Relaxed structures: WSeTe

One point defect at a time was put into WSeTe: Se vacancy; W-on-Te antisite; Cu interstitial. The perfect cell has 24 atoms. Its lattice was held, and the atoms relaxed.

A neutral Se vacancy in WSeTe (P63mc), 24-atom cell, relaxed in rVV10:
{"group": "P3m1", "cell": {"a": 6.945, "c": 13.692}, "sites": [["Se", "1c", "2/3", "1/3", 0.1252], ["Se", "3d", 0.0008, 0.5004, 0.6246], ["Se", "3d", 0.1671, 0.3341, 0.1253], ["Te", "1a", 0, 0, 0.8906], ["Te", "1c", "2/3", "1/3", 0.3836], ["Te", "3d", 0.0054, 0.5027, 0.8767], ["Te", "3d", 0.1662, 0.3324, 0.3833], ["W", "1a", 0, 0, 0.2445], ["W", "1c", "2/3", "1/3", 0.7411], ["W", "3d", 0.1537, 0.3073, 0.7431], ["W", "3d", 0.5001, 0.0003, 0.2453]]}

A neutral W-on-Te antisite in WSeTe (P63mc), 24-atom cell, relaxed in rVV10:
{"group": "P3m1", "cell": {"a": 6.945, "c": 13.692}, "sites": [["Se", "1a", 0, 0, 0.6124], ["Se", "1c", "2/3", "1/3", 0.121], ["Se", "3d", 0.0039, 0.502, 0.6301], ["Se", "3d", 0.1649, 0.3298, 0.1211], ["Te", "1c", "2/3", "1/3", 0.3796], ["Te", "3d", 0.1676, 0.3352, 0.3796], ["Te", "3d", 0.5006, 0.0012, 0.8842], ["W", "1a", 0, 0, 0.2426], ["W", "1a", 0, 0, 0.8829], ["W", "1c", "2/3", "1/3", 0.7451], ["W", "3d", 0.1467, 0.2934, 0.7501], ["W", "3d", 0.5004, 0.0008, 0.2404]]}

A neutral Cu interstitial in WSeTe (P63mc), 24-atom cell, relaxed in rVV10:
{"group": "P3m1", "cell": {"a": 6.945, "c": 13.692}, "sites": [["Cu", "1a", 0, 0, 0.0101], ["Se", "1b", "1/3", "2/3", 0.129], ["Se", "1c", "2/3", "1/3", 0.6186], ["Se", "3d", 0.1657, 0.3313, 0.6175], ["Se", "3d", 0.333, 0.1665, 0.1298], ["Te", "1b", "1/3", "2/3", 0.3882], ["Te", "1c", "2/3", "1/3", 0.8773], ["Te", "3d", 0.1676, 0.3353, 0.8753], ["Te", "3d", 0.3329, 0.1665, 0.3879], ["W", "1b", "1/3", "2/3", 0.7334], ["W", "1c", "2/3", "1/3", 0.2519], ["W", "3d", 0.1672, 0.3345, 0.2497], ["W", "3d", 0.3335, 0.1668, 0.7381]]}
